Relaxed structures: MgZn3Se4

In MgZn3Se4, one Se atom in 16 was replaced by P, Sb or Te. All runs used one cell of 32 atoms, in which the atoms and the lattice relaxed.

MgZn3Se4 (P-43m), relaxed in r2SCAN+D3(BJ)-ATM:
{"group": "P-43m", "cell": {"a": 5.714}, "sites": [["Mg", "1a", 0, 0, 0], ["Se", "4e", 0.2562, 0.2562, 0.7438], ["Zn", "3c", 0, 0.5, 0.5]]}

P substituting for Se in MgZn3Se4 (P-43m), 1 in 16, relaxed in r2SCAN:
{"group": "R3m", "cell": {"a": 16.193, "c": 9.908}, "sites": [["Mg", "3a", 0, 0, 0.0067], ["Mg", "9b", 0.0006, 0.5003, 0.999], ["P", "3a", 0, 0, 0.2579], ["Se", "9b", 0.0001, 0.5001, 0.2563], ["Se", "9b", 0.0852, 0.1705, 0.9151], ["Se", "9b", 0.1625, 0.0812, 0.5803], ["Se", "18c", 0.0865, 0.4147, 0.9155], ["Zn", "9b", 0.0829, 0.1658, 0.6665], ["Zn", "9b", 0.1571, 0.0786, 0.328], ["Zn", "18c", 0.0002, 0.2501, 0.0012]]}

P substituting for Se in MgZn3Se4 (P-43m), 1 in 16, relaxed in PBEsol:
{"group": "R3m", "cell": {"a": 16.114, "c": 9.861}, "sites": [["Mg", "3a", 0, 0, 0.5076], ["Mg", "9b", 0.0008, 0.5004, 0.4989], ["P", "3a", 0, 0, 0.7588], ["Se", "9b", 0.0002, 0.5001, 0.7571], ["Se", "9b", 0.0855, 0.1709, 0.4148], ["Se", "9b", 0.162, 0.081, 0.0799], ["Se", "18c", 0.0869, 0.4144, 0.4152], ["Zn", "9b", 0.0829, 0.1658, 0.1665], ["Zn", "9b", 0.1573, 0.0786, 0.8282], ["Zn", "18c", 0.0002, 0.2501, 0.5011]]}

P substituting for Se in MgZn3Se4 (P-43m), 1 in 16, relaxed in r2SCAN+D3(BJ)-ATM:
{"group": "R3m", "cell": {"a": 16.127, "c": 9.866}, "sites": [["Mg", "3a", 0, 0, 0.5067], ["Mg", "9b", 0.0007, 0.5003, 0.4989], ["P", "3a", 0, 0, 0.7579], ["Se", "9b", 0.0001, 0.5001, 0.7562], ["Se", "9b", 0.0852, 0.1704, 0.4151], ["Se", "9b", 0.1626, 0.0813, 0.0802], ["Se", "18c", 0.0865, 0.4147, 0.4156], ["Zn", "9b", 0.0829, 0.1658, 0.1664], ["Zn", "9b", 0.1572, 0.0786, 0.828], ["Zn", "18c", 0.0002, 0.2501, 0.5012]]}

Sb substituting for Se in MgZn3Se4 (P-43m), 1 in 16, relaxed in r2SCAN:
{"group": "R3m", "cell": {"a": 16.354, "c": 9.941}, "sites": [["Mg", "3a", 0, 0, 0.4798], ["Mg", "9b", 0.0015, 0.5007, 0.4996], ["Sb", "3a", 0, 0, 0.7586], ["Se", "9b", 0.0004, 0.5002, 0.7561], ["Se", "9b", 0.0865, 0.173, 0.4144], ["Se", "9b", 0.1634, 0.0817, 0.0848], ["Se", "18c", 0.0826, 0.4112, 0.4156], ["Zn", "9b", 0.0835, 0.167, 0.1656], ["Zn", "9b", 0.1733, 0.0866, 0.8331], ["Zn", "18c", 0.0847, 0.416, 0.1679]]}

Sb substituting for Se in MgZn3Se4 (P-43m), 1 in 16, relaxed in PBEsol:
{"group": "R3m", "cell": {"a": 16.264, "c": 9.899}, "sites": [["Mg", "3a", 0, 0, 0.4795], ["Mg", "9b", 0.0016, 0.5008, 0.4997], ["Sb", "3a", 0, 0, 0.7567], ["Se", "9b", 0.0003, 0.5001, 0.7568], ["Se", "9b", 0.0869, 0.1739, 0.4138], ["Se", "9b", 0.1628, 0.0814, 0.0846], ["Se", "18c", 0.0832, 0.4112, 0.4153], ["Zn", "9b", 0.0836, 0.1671, 0.1657], ["Zn", "9b", 0.1729, 0.0865, 0.8343], ["Zn", "18c", 0.0848, 0.4161, 0.1679]]}

Sb substituting for Se in MgZn3Se4 (P-43m), 1 in 16, relaxed in r2SCAN+D3(BJ)-ATM:
{"group": "R3m", "cell": {"a": 16.293, "c": 9.89}, "sites": [["Mg", "3a", 0, 0, 0.9796], ["Mg", "9b", 0.0015, 0.5008, 0.9993], ["Sb", "3a", 0, 0, 0.2591], ["Se", "9b", 0.0004, 0.5002, 0.256], ["Se", "9b", 0.0865, 0.173, 0.9147], ["Se", "9b", 0.1634, 0.0817, 0.5848], ["Se", "18c", 0.0825, 0.4111, 0.9158], ["Zn", "9b", 0.0835, 0.167, 0.6655], ["Zn", "9b", 0.1734, 0.0867, 0.3329], ["Zn", "18c", 0.0849, 0.416, 0.6679]]}

Te substituting for Se in MgZn3Se4 (P-43m), 1 in 16, relaxed in r2SCAN:
{"group": "R3m", "cell": {"a": 16.317, "c": 9.976}, "sites": [["Mg", "3a", 0, 0, 0.4811], ["Mg", "9b", 0.0011, 0.5005, 0.5009], ["Se", "9b", 0.0865, 0.173, 0.4126], ["Se", "9b", 0.1638, 0.0819, 0.0846], ["Se", "9b", 0.1667, 0.3335, 0.0894], ["Se", "18c", 0.0834, 0.4124, 0.4151], ["Te", "3a", 0, 0, 0.754], ["Zn", "9b", 0.0838, 0.1676, 0.1655], ["Zn", "9b", 0.175, 0.0875, 0.8375], ["Zn", "18c", 0.0844, 0.4164, 0.1672]]}

Te substituting for Se in MgZn3Se4 (P-43m), 1 in 16, relaxed in PBEsol:
{"group": "R3m", "cell": {"a": 16.241, "c": 9.924}, "sites": [["Mg", "3a", 0, 0, 0.9803], ["Mg", "9b", 0.0011, 0.5005, 0.0006], ["Se", "9b", 0.0869, 0.1737, 0.9126], ["Se", "9b", 0.1631, 0.0815, 0.5844], ["Se", "9b", 0.1667, 0.3335, 0.5902], ["Se", "18c", 0.0837, 0.4121, 0.9149], ["Te", "3a", 0, 0, 0.2541], ["Zn", "9b", 0.0838, 0.1676, 0.6656], ["Zn", "9b", 0.1748, 0.0874, 0.3376], ["Zn", "18c", 0.0845, 0.4164, 0.6673]]}

Te substituting for Se in MgZn3Se4 (P-43m), 1 in 16, relaxed in r2SCAN+D3(BJ)-ATM:
{"group": "R3m", "cell": {"a": 16.251, "c": 9.934}, "sites": [["Mg", "3a", 0, 0, 0.4809], ["Mg", "9b", 0.0011, 0.5005, 0.5008], ["Se", "9b", 0.0865, 0.173, 0.4126], ["Se", "9b", 0.1638, 0.0819, 0.0847], ["Se", "9b", 0.1667, 0.3335, 0.0894], ["Se", "18c", 0.0834, 0.4124, 0.4151], ["Te", "3a", 0, 0, 0.7537], ["Zn", "9b", 0.0838, 0.1676, 0.1654], ["Zn", "9b", 0.175, 0.0875, 0.8376], ["Zn", "18c", 0.0845, 0.4165, 0.1672]]}
